Crystal record: ScVAl2 (Pmmm)

The starting structure is that of TiGa (P4/mmm), with Ti replaced by equal parts of Sc and V and Ga replaced by Al in one ordered arrangement.

We optimised the atoms and lattice with plane-wave PBEsol in Quantum ESPRESSO, keeping the symmetry. We then ran r2SCAN (GPAW) on the result. For comparison we relaxed it with the machine-learned potential MACE-MPA-0.

Computing times, on virtual CPUs of a shared server
Method | k-points | One run
PBEsol (Quantum ESPRESSO) | 13×9×6 | 81 s on 2 CPUs
r2SCAN (GPAW) | 13×9×6 | not given
MACE-MPA-0 | n/a | under 1 s on 1 CPU
One run is the wall time to compute the 4-atom cell from scratch, at fixed geometry with those k-points, plus any analysis of its bands, orbitals and charges, which differs between methods.

The density of states is a broadened average over interpolated bands, and can be 20% or more from the value at the Fermi level itself. The Fermi velocity is from interpolated bands, which at times puts it 10 to 20% too low.

The crystal is orthorhombic (Pmmm). Its primitive cell in extended XYZ format, in Å:
4
Lattice="2.8212 0 0 0 3.9132 0 0 0 5.8505" pbc="T T T"
Al 0 0 4.226
Al 0 0 1.624
Sc 1.411 1.957 0
V 1.411 1.957 2.925

At 0 K, PBEsol in the program VASP finds no imaginary vibration at the zone centre.

Property | Method and value
Formation energy (eV/atom) | PBEsol gives −0.264, MACE-MPA-0 gives −0.248
Volume per atom (Å³) | PBEsol gives 16.15, MACE-MPA-0 gives 16.65
Bulk modulus (GPa) | MACE-MPA-0 gives 103
Density of states at E_F (states/eV per atom) | PBEsol gives 0.83, r2SCAN gives 0.71
Highest phonon at Γ (cm⁻¹) | MACE-MPA-0 gives 297
Mean Fermi velocity (10⁵ m/s) | PBEsol gives 2.8, r2SCAN gives 3.0

It has no band gap in PBEsol, and the states at the Fermi level are mainly V d and Sc d.